Computed properties of AgMg2AlO4 (I-42m)

This crystal was built from AgZn2AlO4 (I-42m) by replacing Zn by Mg.

How was it computed?
Structure relaxed by r2SCAN in our DFT code. Relaxed separately: the hybrid HSE06 (our DFT code) and PBEsol (our DFT code).

Computing times, on virtual CPUs of a shared AMD EPYC server
Method | k-points | One run
r2SCAN (our DFT code) | 11×11×11 | 82 s on 1 CPU
PBEsol (our DFT code) | 11×11×11 | 53 s on 1 CPU
r2SCAN+rVV10 (our DFT code) | 11×11×11 | 46 s on 1 CPU
HISS (our DFT code) | 10×10×10 | 52 s on 12 CPUs
HSE06 (our DFT code) | 10×10×10 | 52 s on 12 CPUs
HSE06 (VASP) | 6×6×6 | not given
RPA@r2SCAN (VASP) | n/a | not given
One run is the wall time to compute the 8-atom cell from scratch, at fixed geometry with those k-points, plus any analysis of its bands, orbitals and charges, which differs between methods. The RPA's time for a cell covers about twenty starts of its program, on the primitive cell and several k-meshes, which count as one run.

What does the calculation predict?
Property | r2SCAN | HSE06 | PBEsol
Band gap (eV) | 1.64 | 2.69 | 1.05
Formation energy (eV/atom) | −2.456 | −2.320 | −2.260
Volume per atom (Å³) | 12.17 | 12.20 | 12.17
Bulk modulus (GPa) | n/a | n/a | 124
Harmonic-mean electron mass (m_e) | 0.351 | 0.358 | 0.324
Harmonic-mean hole mass (m_e) | 1.96 | 1.81 | 1.91

In r2SCAN the gap is indirect; the valence edge is mainly O p and Ag d; the conduction edge is mainly Ag s and O s. The hybrid HISS in our DFT code disagrees on the band gap, giving 3.59 eV.

What is known of its stability?
At 0 K, r2SCAN finds no imaginary vibration at the zone centre. The RPA's numerical error is about 5 meV per atom in a crystal with a clear gap and 15 in one without, or at times three times that, so it doesn't resolve smaller differences. In RPA@r2SCAN (VASP), at the r2SCAN geometry, this crystal's formation energy from the elements is −2.515 eV/atom.

Where are the atoms?
data_AgMg2AlO4
_symmetry_space_group_name_H-M 'I-42m'
_symmetry_Int_Tables_number 121
_cell_length_a 4.802
_cell_length_b 4.802
_cell_length_c 8.448
_cell_angle_alpha 90
_cell_angle_beta 90
_cell_angle_gamma 90
loop_
_atom_site_label
_atom_site_fract_x
_atom_site_fract_y
_atom_site_fract_z
O1 0.2976 0.2976 0.1318
Al1 0 0 0.5
Mg1 0 0.5 0.25
Ag1 0 0 0

Mg has 4 O at 2.00 Å; Al has 4 O at 1.77 Å; Ag has 4 O at 2.31 Å.